Relaxed structures: BaH2TeO2F4

Films of BaH2TeO2F4 with (100) faces were cut to different thicknesses. Each has the bulk's composition, and bare surfaces. The in-plane lattice was held at the bulk's, and all atoms relaxed.

BaH2TeO2F4 (Pmn21), relaxed in PBEsol:
{"group": "Pmn2_1", "cell": {"a": 8.21, "b": 6.972, "c": 4.637}, "sites": [["Ba", "2a", 0, 0.8597, 0.1763], ["F", "2a", 0, 0.2423, 0.0933], ["F", "2a", 0, 0.6821, 0.6888], ["F", "4b", 0.1716, 0.1288, 0.5134], ["H", "4b", 0.2095, 0.4657, 0.1], ["O", "4b", 0.1723, 0.5213, 0.2876], ["Te", "2a", 0, 0.364, 0.4815]]}

BaH2TeO2F4 (Pmn21), relaxed in r2SCAN:
{"group": "Pmn2_1", "cell": {"a": 8.239, "b": 7.056, "c": 4.696}, "sites": [["Ba", "2a", 0, 0.8562, 0.1683], ["F", "2a", 0, 0.2376, 0.1029], ["F", "2a", 0, 0.6918, 0.6776], ["F", "4b", 0.1698, 0.1313, 0.5142], ["H", "4b", 0.2074, 0.4563, 0.1077], ["O", "4b", 0.1695, 0.5139, 0.2851], ["Te", "2a", 0, 0.3605, 0.4789]]}

BaH2TeO2F4 (Pmn21), relaxed in r2SCAN+D3(BJ)-ATM:
{"group": "Pmn2_1", "cell": {"a": 8.197, "b": 7.032, "c": 4.672}, "sites": [["Ba", "2a", 0, 0.8582, 0.1691], ["F", "2a", 0, 0.2389, 0.1018], ["F", "2a", 0, 0.6897, 0.6793], ["F", "4b", 0.1705, 0.1305, 0.5151], ["H", "4b", 0.207, 0.4576, 0.1055], ["O", "4b", 0.1702, 0.5152, 0.2849], ["Te", "2a", 0, 0.3619, 0.4805]]}

The (100) surface of BaH2TeO2F4 (Pmn21), 4.1 Å film, relaxed in HSE06:
10
Lattice="7.1156 0 0 0 4.7244 0 0 0 16.4385" pbc="T T F"
H 3.204 0.564 6.429
O 3.651 1.326 6.809
F 0.985 2.304 6.885
F 1.714 0.395 8.219
Ba 6.065 1 8.219
Te 2.519 2.177 8.219
F 5.194 3.355 8.219
O 3.651 1.326 9.63
F 0.985 2.304 9.554
H 3.204 0.564 10.009

The (100) surface of BaH2TeO2F4 (Pmn21), 4.1 Å film, relaxed in PBEsol:
10
Lattice="6.9696 0 0 0 4.6363 0 0 0 16.4385" pbc="T T F"
H 3.124 0.555 6.42
O 3.634 1.304 6.781
F 0.937 2.3 6.879
F 1.7 0.359 8.219
Ba 5.974 0.931 8.219
Te 2.521 2.185 8.219
F 4.947 3.239 8.219
F 0.937 2.3 9.559
O 3.634 1.304 9.658
H 3.124 0.555 10.019

The (100) surface of BaH2TeO2F4 (Pmn21), 4.1 Å film, relaxed in r2SCAN:
10
Lattice="7.0595 0 0 0 4.6968 0 0 0 16.4385" pbc="T T F"
H 3.153 0.564 6.429
O 3.643 1.308 6.798
F 0.977 2.336 6.89
F 1.701 0.404 8.219
Ba 6.047 0.932 8.219
Te 2.534 2.199 8.219
F 5.101 3.274 8.219
F 0.977 2.336 9.548
O 3.643 1.308 9.64
H 3.153 0.564 10.009

The (100) surface of BaH2TeO2F4 (Pmn21), 4.1 Å film, relaxed in r2SCAN+D3(BJ)-ATM:
10
Lattice="7.0423 0 0 0 4.6655 0 0 0 16.4385" pbc="T T F"
H 3.142 0.555 6.429
O 3.637 1.296 6.797
F 0.974 2.336 6.891
F 1.696 0.4 8.219
Ba 6.04 0.915 8.219
Te 2.536 2.193 8.219
F 5.072 3.244 8.219
F 0.974 2.336 9.548
O 3.637 1.296 9.641
H 3.142 0.555 10.009

The (100) surface of BaH2TeO2F4 (Pmn21), 8.2 Å film, relaxed in HSE06:
20
Lattice="7.1156 0 0 0 4.7244 0 0 0 20.5442" pbc="T T F"
H 3.103 0.475 6.41
O 3.578 1.226 6.776
F 0.901 2.195 6.836
Te 2.487 2.195 8.101
F 5.073 3.271 8.079
F 1.664 0.445 8.332
Ba 6.021 0.896 8.328
O 3.618 1.478 9.579
F 0.961 2.496 9.553
H 3.296 0.639 9.963
H 3.819 3.001 10.582
F 6.155 0.134 10.992
O 3.498 3.84 10.966
F 5.451 2.808 12.212
Ba 1.095 3.258 12.216
Te 4.629 4.557 12.443
F 2.042 0.908 12.466
F 6.215 4.558 13.708
O 3.538 3.588 13.768
H 4.013 2.837 14.135

The (100) surface of BaH2TeO2F4 (Pmn21), 8.2 Å film, relaxed in PBEsol:
20
Lattice="6.9696 0 0 0 4.6363 0 0 0 20.5442" pbc="T T F"
H 3.058 0.521 6.396
O 3.595 1.25 6.759
F 0.88 2.242 6.868
Te 2.521 2.203 8.136
F 4.817 3.192 8.107
F 1.683 0.4 8.301
Ba 5.966 0.854 8.353
O 3.623 1.402 9.629
F 0.898 2.438 9.61
H 3.27 0.528 9.969
H 3.699 2.846 10.575
F 6.071 0.12 10.934
O 3.346 3.72 10.915
F 5.287 2.718 12.243
Ba 1.004 3.172 12.191
F 2.153 0.874 12.437
Te 4.449 4.521 12.408
F 6.09 4.561 13.676
O 3.375 3.568 13.786
H 3.912 2.839 14.148

The (100) surface of BaH2TeO2F4 (Pmn21), 8.2 Å film, relaxed in r2SCAN:
20
Lattice="7.0595 0 0 0 4.6968 0 0 0 20.5442" pbc="T T F"
H 3.049 0.529 6.394
O 3.576 1.24 6.775
F 0.901 2.246 6.865
Te 2.511 2.216 8.131
F 4.96 3.207 8.116
F 1.666 0.447 8.329
Ba 6.012 0.843 8.34
O 3.619 1.425 9.603
F 0.926 2.491 9.581
H 3.259 0.582 9.949
H 3.8 2.93 10.595
O 3.44 3.773 10.941
F 6.133 0.143 10.963
F 5.394 2.795 12.215
Ba 1.048 3.191 12.204
F 2.1 0.859 12.428
Te 4.548 4.565 12.413
F 6.159 4.595 13.679
O 3.483 3.589 13.769
H 4.011 2.877 14.151

The (100) surface of BaH2TeO2F4 (Pmn21), 8.2 Å film, relaxed in r2SCAN+D3(BJ)-ATM:
20
Lattice="7.0423 0 0 0 4.6655 0 0 0 20.5442" pbc="T T F"
H 3.039 0.52 6.401
O 3.57 1.231 6.779
F 0.899 2.245 6.871
Te 2.514 2.209 8.137
F 4.931 3.185 8.117
F 1.664 0.441 8.335
Ba 6.008 0.833 8.344
O 3.617 1.411 9.608
F 0.919 2.485 9.586
H 3.256 0.565 9.949
H 3.786 2.898 10.595
O 3.425 3.743 10.937
F 6.124 0.152 10.958
F 5.378 2.774 12.209
Ba 1.035 3.166 12.2
F 2.111 0.852 12.427
Te 4.528 4.542 12.407
F 6.143 4.577 13.673
O 3.472 3.563 13.765
H 4.004 2.853 14.143

The (100) surface of BaH2TeO2F4 (Pmn21), 12.3 Å film, relaxed in HSE06:
30
Lattice="7.1156 0 0 0 4.7244 0 0 0 24.6498" pbc="T T F"
H 3.113 0.52 6.345
O 3.601 1.253 6.731
F 0.933 2.247 6.823
Te 2.519 2.198 8.086
F 5.096 3.238 8.076
F 1.691 0.439 8.257
Ba 6.058 0.865 8.28
O 3.653 1.409 9.537
F 1.007 2.451 9.542
H 3.278 0.583 9.89
H 3.848 2.898 10.57
F 6.188 0.078 10.925
O 3.507 3.741 10.93
F 2.175 0.871 12.325
F 5.477 2.874 12.325
Ba 1.097 3.202 12.325
Te 4.593 4.605 12.325
F 6.188 0.078 13.724
O 3.507 3.741 13.72
H 3.848 2.898 14.079
H 3.278 0.583 14.759
O 3.653 1.409 15.112
F 1.007 2.451 15.108
F 1.691 0.439 16.393
Ba 6.058 0.865 16.37
Te 2.519 2.198 16.564
F 5.096 3.238 16.574
F 0.933 2.247 17.827
O 3.601 1.253 17.919
H 3.113 0.52 18.304

The (100) surface of BaH2TeO2F4 (Pmn21), 12.3 Å film, relaxed in PBEsol:
30
Lattice="6.9696 0 0 0 4.6363 0 0 0 24.6498" pbc="T T F"
H 3.076 0.545 6.386
O 3.612 1.274 6.754
F 0.898 2.277 6.879
Te 2.533 2.212 8.143
F 4.848 3.187 8.133
F 1.705 0.399 8.268
Ba 5.991 0.848 8.347
O 3.642 1.369 9.625
F 0.94 2.404 9.619
H 3.242 0.51 9.937
H 3.692 2.774 10.581
F 6.108 0.068 10.912
O 3.342 3.659 10.906
F 2.263 0.887 12.325
F 5.295 2.747 12.325
Ba 0.99 3.142 12.325
Te 4.424 4.536 12.325
F 6.108 0.068 13.737
O 3.342 3.659 13.743
H 3.692 2.774 14.069
H 3.242 0.51 14.712
O 3.642 1.369 15.024
F 0.94 2.404 15.031
Ba 5.991 0.848 16.303
F 1.705 0.399 16.382
Te 2.533 2.212 16.507
F 4.848 3.187 16.517
F 0.898 2.277 17.771
O 3.612 1.274 17.896
H 3.076 0.545 18.264

The (100) surface of BaH2TeO2F4 (Pmn21), 12.3 Å film, relaxed in r2SCAN:
30
Lattice="7.0595 0 0 0 4.6968 0 0 0 24.6498" pbc="T T F"
H 3.069 0.556 6.376
O 3.596 1.269 6.757
F 0.92 2.292 6.881
Te 2.534 2.222 8.138
F 4.993 3.194 8.137
F 1.693 0.443 8.284
Ba 6.046 0.829 8.32
O 3.65 1.377 9.587
F 0.978 2.447 9.599
H 3.244 0.548 9.908
H 3.818 2.855 10.597
F 6.173 0.079 10.926
O 3.448 3.703 10.923
F 2.233 0.857 12.325
F 5.403 2.837 12.325
Ba 1.039 3.159 12.325
Te 4.519 4.593 12.325
F 6.173 0.079 13.724
O 3.448 3.703 13.727
H 3.818 2.855 14.053
H 3.244 0.548 14.742
O 3.65 1.377 15.063
F 0.978 2.447 15.05
Ba 6.046 0.829 16.33
F 1.693 0.443 16.365
Te 2.534 2.222 16.512
F 4.993 3.194 16.513
F 0.92 2.292 17.768
O 3.596 1.269 17.892
H 3.069 0.556 18.274

The (100) surface of BaH2TeO2F4 (Pmn21), 12.3 Å film, relaxed in r2SCAN+D3(BJ)-ATM:
30
Lattice="7.0423 0 0 0 4.6655 0 0 0 24.6498" pbc="T T F"
H 3.061 0.55 6.391
O 3.592 1.261 6.77
F 0.921 2.292 6.896
F 4.969 3.175 8.149
Te 2.538 2.216 8.153
F 1.693 0.438 8.298
Ba 6.043 0.823 8.334
O 3.648 1.363 9.601
F 0.971 2.439 9.613
H 3.242 0.531 9.913
H 3.797 2.821 10.606
F 6.163 0.083 10.927
O 3.43 3.674 10.925
F 2.24 0.858 12.325
F 5.381 2.809 12.325
Ba 1.021 3.142 12.325
Te 4.496 4.567 12.325
F 6.163 0.083 13.723
O 3.43 3.674 13.725
H 3.797 2.821 14.044
H 3.242 0.531 14.737
O 3.648 1.363 15.049
F 0.971 2.439 15.037
Ba 6.043 0.823 16.315
F 1.693 0.438 16.352
Te 2.538 2.216 16.497
F 4.969 3.175 16.501
F 0.921 2.292 17.754
O 3.592 1.261 17.879
H 3.061 0.55 18.259

The (100) surface of BaH2TeO2F4 (Pmn21), 16.4 Å film, relaxed in HSE06:
40
Lattice="7.1156 0 0 0 4.7244 0 0 0 28.7554" pbc="T T F"
H 3.095 0.523 6.312
O 3.584 1.254 6.701
F 0.915 2.245 6.793
F 5.08 3.241 8.048
Te 2.501 2.196 8.058
F 1.673 0.437 8.227
Ba 6.04 0.869 8.25
O 3.635 1.409 9.507
F 0.985 2.447 9.514
H 3.273 0.577 9.86
H 3.84 2.913 10.533
F 6.171 0.097 10.91
O 3.496 3.754 10.893
F 2.138 0.849 12.317
F 5.459 2.868 12.271
Ba 1.075 3.18 12.279
Te 4.582 4.604 12.304
F 6.15 0.044 13.704
O 3.488 3.699 13.679
H 3.878 2.875 14.022
H 3.237 0.513 14.734
O 3.627 1.337 15.077
F 0.966 2.406 15.051
F 4.978 3.211 16.438
F 1.657 0.506 16.484
Ba 6.041 0.818 16.476
Te 2.534 2.242 16.451
F 0.945 2.459 17.845
O 3.62 1.391 17.862
H 3.275 0.551 18.222
H 3.843 2.939 18.895
F 6.13 0.085 19.242
O 3.48 3.772 19.248
F 5.442 2.799 20.528
Ba 1.076 3.231 20.505
F 2.035 0.879 20.708
Te 4.615 4.558 20.698
F 6.201 4.607 21.962
O 3.531 3.616 22.055
H 4.021 2.886 22.444

The (100) surface of BaH2TeO2F4 (Pmn21), 16.4 Å film, relaxed in PBEsol:
40
Lattice="6.9696 0 0 0 4.6363 0 0 0 28.7554" pbc="T T F"
H 3.058 0.555 6.382
O 3.594 1.28 6.753
F 0.881 2.282 6.88
Te 2.516 2.214 8.146
F 4.833 3.193 8.134
F 1.686 0.403 8.267
Ba 5.974 0.854 8.344
O 3.626 1.372 9.624
F 0.92 2.406 9.621
H 3.234 0.508 9.938
H 3.684 2.788 10.578
F 6.092 0.084 10.923
O 3.332 3.67 10.903
F 2.232 0.875 12.344
F 5.279 2.745 12.303
Ba 0.976 3.131 12.32
Te 4.421 4.541 12.329
F 6.068 0.038 13.743
O 3.331 3.631 13.737
H 3.725 2.762 14.037
H 3.245 0.444 14.718
O 3.638 1.313 15.019
F 0.901 2.356 15.012
Ba 5.994 0.813 16.435
Te 2.548 2.222 16.426
F 4.738 3.193 16.412
F 1.69 0.427 16.452
F 0.878 2.402 17.833
O 3.637 1.352 17.852
H 3.285 0.47 18.178
H 3.735 2.827 18.817
F 6.049 0.088 19.135
O 3.344 3.69 19.131
Ba 0.996 3.173 20.412
F 5.283 2.721 20.488
F 2.136 0.875 20.622
Te 4.453 4.533 20.61
F 6.089 4.6 21.876
O 3.375 3.598 22.002
H 3.912 2.873 22.374

The (100) surface of BaH2TeO2F4 (Pmn21), 16.4 Å film, relaxed in r2SCAN:
40
Lattice="7.0595 0 0 0 4.6968 0 0 0 28.7554" pbc="T T F"
H 3.055 0.558 6.37
O 3.581 1.271 6.752
F 0.904 2.291 6.873
Te 2.517 2.222 8.131
F 4.979 3.2 8.132
F 1.676 0.444 8.279
Ba 6.029 0.835 8.316
O 3.632 1.382 9.581
F 0.956 2.449 9.591
H 3.236 0.548 9.902
H 3.808 2.872 10.583
F 6.158 0.102 10.937
O 3.436 3.718 10.911
F 2.196 0.839 12.341
F 5.385 2.834 12.292
Ba 1.02 3.143 12.308
Te 4.509 4.594 12.327
F 6.126 0.041 13.735
O 3.43 3.665 13.708
H 3.845 2.836 14.018
H 3.214 0.488 14.737
O 3.63 1.317 15.048
F 0.934 2.39 15.02
Ba 6.04 0.795 16.447
Te 2.55 2.246 16.428
F 4.864 3.188 16.414
F 1.674 0.485 16.463
O 3.624 1.37 17.845
F 0.902 2.45 17.819
H 3.252 0.524 18.173
H 3.823 2.896 18.853
F 6.103 0.101 19.164
O 3.427 3.73 19.175
Ba 1.031 3.184 20.44
F 5.384 2.792 20.477
F 2.081 0.852 20.624
Te 4.542 4.571 20.624
F 6.156 4.64 21.882
O 3.479 3.62 22.004
H 4.004 2.906 22.385

The (100) surface of BaH2TeO2F4 (Pmn21), 16.4 Å film, relaxed in r2SCAN+D3(BJ)-ATM:
40
Lattice="7.0423 0 0 0 4.6655 0 0 0 28.7554" pbc="T T F"
H 3.047 0.552 6.394
O 3.577 1.261 6.776
F 0.904 2.288 6.897
Te 2.521 2.216 8.156
F 4.954 3.18 8.154
F 1.676 0.439 8.305
Ba 6.026 0.828 8.34
O 3.63 1.37 9.605
F 0.949 2.443 9.613
H 3.234 0.533 9.92
H 3.788 2.84 10.601
F 6.149 0.107 10.948
O 3.418 3.69 10.922
F 2.205 0.842 12.35
F 5.363 2.808 12.302
Ba 1.002 3.128 12.319
Te 4.488 4.57 12.336
F 6.115 0.046 13.744
O 3.412 3.638 13.716
H 3.824 2.803 14.015
H 3.218 0.471 14.74
O 3.63 1.305 15.04
F 0.928 2.379 15.012
Ba 6.04 0.795 16.437
Te 2.555 2.237 16.419
F 4.837 3.175 16.406
F 1.679 0.475 16.453
O 3.624 1.357 17.833
F 0.894 2.44 17.807
H 3.254 0.507 18.154
H 3.808 2.866 18.835
F 6.093 0.11 19.142
O 3.412 3.702 19.151
Ba 1.016 3.161 20.415
F 5.367 2.772 20.451
F 2.088 0.847 20.601
Te 4.522 4.549 20.599
F 6.138 4.621 21.859
O 3.465 3.594 21.979
H 3.996 2.884 22.361
